Relaxed structures: Mg5Rh6Bi

The outermost plane of Mg on both faces of a (010) film of Mg5Rh6Bi was replaced by Li, Zn or Cd. The film has 24 atoms in its cell. They relaxed, at the in-plane lattice that an earlier step gave it.

A (010) film of Mg5Rh6Bi, about 13 Å thick ({110} on the underlying cubic axes), relaxed in PBEsol:
24
Lattice="6.2354 0 0 0 4.4194 0 0 0 24.1599" pbc="T T F"
Mg 3.118 0 6.374
Mg 0 0 6.478
Rh 1.506 2.21 6.718
Rh 4.729 2.21 6.718
Rh 1.541 0 8.725
Rh 4.694 0 8.725
Mg 0 2.21 8.847
Bi 3.118 2.21 8.816
Mg 0 0 10.951
Mg 3.118 0 11.025
Rh 1.545 2.21 11.003
Rh 4.691 2.21 11.003
Mg 3.118 2.21 13.135
Rh 1.545 0 13.157
Rh 4.691 0 13.157
Mg 0 2.21 13.209
Mg 0 0 15.313
Bi 3.118 0 15.344
Rh 1.541 2.21 15.435
Rh 4.694 2.21 15.435
Rh 1.506 0 17.442
Rh 4.729 0 17.442
Mg 0 2.21 17.682
Mg 3.118 2.21 17.786

A (010) film of Mg5Rh6Bi, about 13 Å thick ({110} on the underlying cubic axes), with Li for the outermost Mg, relaxed in PBEsol:
24
Lattice="6.2354 0 0 0 4.4194 0 0 0 24.4131" pbc="T T F"
Li 3.118 0 6.544
Li 0 0 6.675
Rh 1.331 2.21 6.939
Rh 4.904 2.21 6.939
Rh 1.543 0 8.823
Rh 4.692 0 8.823
Bi 3.118 2.21 8.883
Mg 0 2.21 9.093
Mg 0 0 11.084
Mg 3.118 0 11.109
Rh 1.58 2.21 11.147
Rh 4.655 2.21 11.147
Rh 1.58 0 13.266
Rh 4.655 0 13.266
Mg 0 2.21 13.329
Mg 3.118 2.21 13.304
Mg 0 0 15.32
Bi 3.118 0 15.53
Rh 1.543 2.21 15.591
Rh 4.692 2.21 15.591
Rh 1.331 0 17.474
Rh 4.904 0 17.474
Li 0 2.21 17.738
Li 3.118 2.21 17.869

A (010) film of Mg5Rh6Bi, about 13 Å thick ({110} on the underlying cubic axes), with Zn for the outermost Mg, relaxed in PBEsol:
24
Lattice="6.2354 0 0 0 4.4194 0 0 0 24.4131" pbc="T T F"
Zn 3.118 0 6.658
Zn 0 0 6.776
Rh 1.539 2.21 6.846
Rh 4.696 2.21 6.846
Rh 1.552 0 8.837
Rh 4.684 0 8.837
Mg 0 2.21 8.951
Bi 3.118 2.21 8.967
Mg 0 0 11.067
Rh 1.534 2.21 11.129
Rh 4.701 2.21 11.129
Mg 3.118 0 11.161
Rh 1.534 0 13.284
Rh 4.701 0 13.284
Mg 0 2.21 13.346
Mg 3.118 2.21 13.252
Bi 3.118 0 15.446
Mg 0 0 15.462
Rh 1.552 2.21 15.576
Rh 4.684 2.21 15.576
Rh 1.539 0 17.567
Rh 4.696 0 17.567
Zn 0 2.21 17.637
Zn 3.118 2.21 17.756

A (010) film of Mg5Rh6Bi, about 13 Å thick ({110} on the underlying cubic axes), with Cd for the outermost Mg, relaxed in PBEsol:
24
Lattice="6.2354 0 0 0 4.4194 0 0 0 24.4131" pbc="T T F"
Cd 3.118 0 6.356
Cd 0 0 6.473
Rh 1.537 2.21 6.849
Rh 4.698 2.21 6.849
Rh 1.545 0 8.847
Rh 4.69 0 8.847
Mg 0 2.21 8.964
Bi 3.118 2.21 8.968
Mg 0 0 11.064
Mg 3.118 0 11.15
Rh 1.536 2.21 11.136
Rh 4.699 2.21 11.136
Rh 1.536 0 13.277
Rh 4.699 0 13.277
Mg 0 2.21 13.349
Mg 3.118 2.21 13.263
Mg 0 0 15.449
Bi 3.118 0 15.445
Rh 1.545 2.21 15.566
Rh 4.69 2.21 15.566
Rh 1.537 0 17.564
Rh 4.698 0 17.564
Cd 0 2.21 17.94
Cd 3.118 2.21 18.057
